Computed properties of CaIn2SnO6 (R-3)

CaIn2SnO6 was modelled from SrIn2SnO6 (R-3) by replacing Sr by Ca.

How was it computed?
Structure relaxed by r2SCAN in the program VASP. Also run on that structure: the hybrid HSE06 (VASP). Relaxed separately: PBEsol (VASP).

Computing times, on virtual CPUs of a shared Intel Xeon server
Method | k-points | One run
r2SCAN (VASP) | 6×6×6 | 4.4 min on 2 CPUs
PBEsol (VASP) | 6×6×6 | 3.3 min on 1 CPU
r2SCAN+rVV10 (VASP) | 6×6×6 | 6.5 min on 2 CPUs
DSH (VASP) | 3×3×3 | 4.9 min on 12 CPUs
HSE06 (VASP) | 3×3×3 | 6.5 min on 12 CPUs
One run is the wall time to compute the 10-atom cell from scratch, at fixed geometry with those k-points, plus any analysis of its bands, orbitals and charges, which differs between methods. One run of DSH (VASP) leaves out the run for its permittivity. Semilocal runs correct the energies, forces and stresses of HSE06 (VASP) for a coarse k-mesh, and a single run's time leaves them out.

The HSE06 k-mesh is coarse, which can put its gap about 0.05 eV off.

Where are the atoms?
The crystal is trigonal (R-3). Its primitive cell in extended XYZ format, in Å:
10
Lattice="-2.7624 1.5949 -5.4622 2.7624 1.5949 -5.4622 0 -3.1897 -5.4622" pbc="T T T"
O 0.748 1.624 -9.283
O -0.748 -1.624 -7.104
O -1.78 -0.164 -9.283
O 1.78 0.164 -7.104
O 1.032 -1.459 -9.283
O -1.032 1.459 -7.104
Ca 0 0 0
In 0 0 -13.235
In 0 0 -3.151
Sn 0 0 -8.193

Ca has 6 O at 2.39 Å; In has 6 O at 2.12 to 2.30 Å; Sn has 6 O at 2.09 Å.

What does the calculation predict?
Band gap (eV): r2SCAN gives 2.88, HSE06 gives 3.85, PBEsol gives 2.30
Formation energy (eV/atom): r2SCAN gives −2.134, PBEsol gives −1.978
Volume per atom (Å³): r2SCAN gives 14.44, PBEsol gives 14.37
Mean static permittivity: PBEsol gives 9.9
Bulk modulus (GPa): r2SCAN gives 102, PBEsol gives 98
Harmonic-mean electron mass (m_e): r2SCAN gives 0.331, HSE06 gives 0.332, PBEsol gives 0.314

In r2SCAN the gap is nearly direct; the valence edge is mainly O p; the conduction edge is mainly In s and O s. The hybrid DSH in the program VASP disagrees on the band gap, giving 5.18 eV.

What is known of its stability?
At 0 K, PBEsol finds no imaginary vibration at the zone centre.